Relaxed structures: CS14

Hydrostatic pressure was applied to CS14. The atoms and the lattice relaxed at each pressure.

CS14 (R-3m), relaxed in HSE06+D3 (VASP):
{"group": "R-3m", "cell": {"a": 11.05, "c": 11.874}, "sites": [["C", "3a", 0, 0, 0], ["S", "6c", 0, 0, 0.1299], ["S", "18g", 0, 0.2973, 0.5], ["S", "18h", 0.0825, 0.5413, 0.2611]]}

CS14 (R-3m), relaxed in rev-vdW-DF2 (VASP):
{"group": "R-3m", "cell": {"a": 10.662, "c": 11.436}, "sites": [["C", "3a", 0, 0, 0], ["S", "6c", 0, 0, 0.1362], ["S", "18g", 0, 0.3108, 0.5], ["S", "18h", 0.0735, 0.5367, 0.2679]]}

CS14 (R-3m), at 0.5 GPa, relaxed in HSE06+D3 (VASP):
{"group": "R-3m", "cell": {"a": 10.819, "c": 11.546}, "sites": [["C", "3a", 0, 0, 0], ["S", "6c", 0, 0, 0.1335], ["S", "18g", 0, 0.3023, 0.5], ["S", "18h", 0.0793, 0.5397, 0.2642]]}

CS14 (R-3m), at 0.5 GPa, relaxed in rev-vdW-DF2 (VASP):
{"group": "R-3m", "cell": {"a": 10.526, "c": 11.291}, "sites": [["C", "3a", 0, 0, 0], ["S", "6c", 0, 0, 0.1379], ["S", "18g", 0, 0.3133, 0.5], ["S", "18h", 0.0725, 0.5363, 0.2697]]}

CS14 (R-3m), at 0.5 GPa, relaxed in r2SCAN+D3(BJ) (VASP):
{"group": "R-3m", "cell": {"a": 10.568, "c": 11.36}, "sites": [["C", "3a", 0, 0, 0], ["S", "6c", 0, 0, 0.1363], ["S", "18g", 0, 0.3102, 0.5], ["S", "18h", 0.0732, 0.5366, 0.2671]]}

CS14 (R-3m), at 1 GPa, relaxed in HSE06+D3 (VASP):
{"group": "R-3m", "cell": {"a": 10.665, "c": 11.357}, "sites": [["C", "3a", 0, 0, 0], ["S", "6c", 0, 0, 0.1357], ["S", "18g", 0, 0.3054, 0.5], ["S", "18h", 0.0775, 0.5388, 0.2661]]}

CS14 (R-3m), at 1 GPa, relaxed in rev-vdW-DF2 (VASP):
{"group": "R-3m", "cell": {"a": 10.414, "c": 11.185}, "sites": [["C", "3a", 0, 0, 0], ["S", "6c", 0, 0, 0.1392], ["S", "18g", 0, 0.3152, 0.5], ["S", "18h", 0.072, 0.536, 0.2711]]}

CS14 (R-3m), at 1 GPa, relaxed in r2SCAN+D3(BJ) (VASP):
{"group": "R-3m", "cell": {"a": 10.46, "c": 11.248}, "sites": [["C", "3a", 0, 0, 0], ["S", "6c", 0, 0, 0.1376], ["S", "18g", 0, 0.3122, 0.5], ["S", "18h", 0.0725, 0.5363, 0.2685]]}

CS14 (R-3m), at 1.5 GPa, relaxed in HSE06+D3 (VASP):
{"group": "R-3m", "cell": {"a": 10.54, "c": 11.215}, "sites": [["C", "3a", 0, 0, 0], ["S", "6c", 0, 0, 0.1374], ["S", "18g", 0, 0.3079, 0.5], ["S", "18h", 0.0763, 0.5381, 0.2677]]}

CS14 (R-3m), at 1.5 GPa, relaxed in rev-vdW-DF2 (VASP):
{"group": "R-3m", "cell": {"a": 10.32, "c": 11.099}, "sites": [["C", "3a", 0, 0, 0], ["S", "6c", 0, 0, 0.1403], ["S", "18g", 0, 0.3167, 0.5], ["S", "18h", 0.0717, 0.5359, 0.2724]]}
